Crystal record: WMoS2Se2 (Pmc21)

The starting structure is that of WSe2 (P6_3/mmc), with 1/2 of the W replaced by Mo and 1/2 of the Se replaced by S in one ordered arrangement.

Structure relaxed by r2SCAN+D3(BJ) in the program VASP. Also run on that structure: the hybrid HSE06+D3(BJ) (VASP). Relaxed separately: rev-vdW-DF2 (Quantum ESPRESSO).

Computing times, on virtual CPUs of a shared AMD EPYC server
Method | k-points | One run
r2SCAN+D3(BJ) (VASP) | 7×4×2 | not given
r2SCAN+D3(BJ) (GPAW) | 7×4×2 | 4.7 min on 8 CPUs
rev-vdW-DF2 (Quantum ESPRESSO) | 7×4×2 | not given
r2SCAN+rVV10 (VASP) | 7×4×2 | not given
HSE06+D3(BJ) (VASP) | 5×3×2 | not given
HSE12 (VASP) | 5×3×2 | not given
One run is the wall time to compute the 12-atom cell from scratch, at fixed geometry with those k-points, plus any analysis of its bands, orbitals and charges, which differs between methods. Semilocal runs correct the energies, forces and stresses of HSE06+D3(BJ) (VASP) and HSE12 (VASP) for a coarse k-mesh, and a single run's time leaves them out.

Spin-orbit coupling is left out of the properties listed below, though the crystal holds W. The formation energy's elemental references include the S8 molecule. The HSE06+D3(BJ) k-mesh is coarse, which can put its gap about 0.05 eV off.

The crystal is orthorhombic, Pmc21 (No. 26), with a = 3.234 Å, b = 5.593 Å, c = 12.839 Å. Its sites are S 2b (1/2, 0.156, 0.8679), 2a (0, 0.343, 0.1323); Se 2b (1/2, 0.156, 0.6169), 2a (0, 0.345, 0.3828); Mo 2a (0, 0.678, 0.2497); W 2b (1/2, 0.176, 0.2503).

Band gap (eV): r2SCAN+D3(BJ) gives 0.99, HSE06+D3(BJ) gives 1.42, rev-vdW-DF2 gives 0.85
Formation energy (eV/atom): r2SCAN+D3(BJ) gives −0.851, rev-vdW-DF2 gives −0.811
Volume per atom (Å³): r2SCAN+D3(BJ) gives 19.35, rev-vdW-DF2 gives 19.43
Harmonic-mean electron mass (m_e): r2SCAN+D3(BJ) gives 0.623, rev-vdW-DF2 gives 0.622

In r2SCAN+D3(BJ) the gap is indirect; the valence edge is mainly Mo d and W d; the conduction edge is mainly Mo d.

At 0 K, the machine-learned potential PET-OMat-S+D3(BJ) finds no imaginary vibration in a supercell of 24 atoms.